Relaxed structures: Nb3Au

A uniaxial stress strained Nb3Au along [111]. Positive strain is tensile. The atoms and the rest of the lattice relaxed, so that the only stress is the imposed one.

Nb3Au (Pm-3n), -1% uniaxial strain along [111], relaxed in r2SCAN (VASP):
{"group": "R-3c", "cell": {"a": 7.402, "c": 8.939}, "sites": [["Au", "6b", 0, 0, 0], ["Nb", "18e", 0, 0.2514, 0.75]]}

Nb3Au (Pm-3n), -1% uniaxial strain along [111], relaxed in PBEsol (VASP):
{"group": "R-3c", "cell": {"a": 7.339, "c": 8.864}, "sites": [["Au", "6b", 0, 0, 0], ["Nb", "18e", 0, 0.2513, 0.75]]}

Nb3Au (Pm-3n), -2% uniaxial strain along [111], relaxed in r2SCAN (VASP):
{"group": "R-3c", "cell": {"a": 7.432, "c": 8.849}, "sites": [["Au", "6b", 0, 0, 0], ["Nb", "18e", 0, 0.2526, 0.75]]}

Nb3Au (Pm-3n), -2% uniaxial strain along [111], relaxed in PBEsol (VASP):
{"group": "R-3c", "cell": {"a": 7.369, "c": 8.774}, "sites": [["Au", "6b", 0, 0, 0], ["Nb", "18e", 0, 0.2525, 0.75]]}

Nb3Au (Pm-3n), -3% uniaxial strain along [111], relaxed in r2SCAN (VASP):
{"group": "R-3c", "cell": {"a": 7.463, "c": 8.759}, "sites": [["Au", "6b", 0, 0, 0], ["Nb", "18e", 0, 0.2538, 0.75]]}

Nb3Au (Pm-3n), -3% uniaxial strain along [111], relaxed in PBEsol (VASP):
{"group": "R-3c", "cell": {"a": 7.399, "c": 8.685}, "sites": [["Au", "6b", 0, 0, 0], ["Nb", "18e", 0, 0.2536, 0.75]]}

Nb3Au (Pm-3n), -3% uniaxial strain along [111], other dimensions held, relaxed in r2SCAN (VASP):
{"group": "R-3c", "cell": {"a": 7.373, "c": 8.759}, "sites": [["Au", "6b", 0, 0, 0], ["Nb", "18e", 0, 0.2527, 0.75]]}

Nb3Au (Pm-3n), -3% uniaxial strain along [111], other dimensions held, relaxed in PBEsol (VASP):
{"group": "R-3c", "cell": {"a": 7.31, "c": 8.685}, "sites": [["Au", "6b", 0, 0, 0], ["Nb", "18e", 0, 0.2526, 0.75]]}
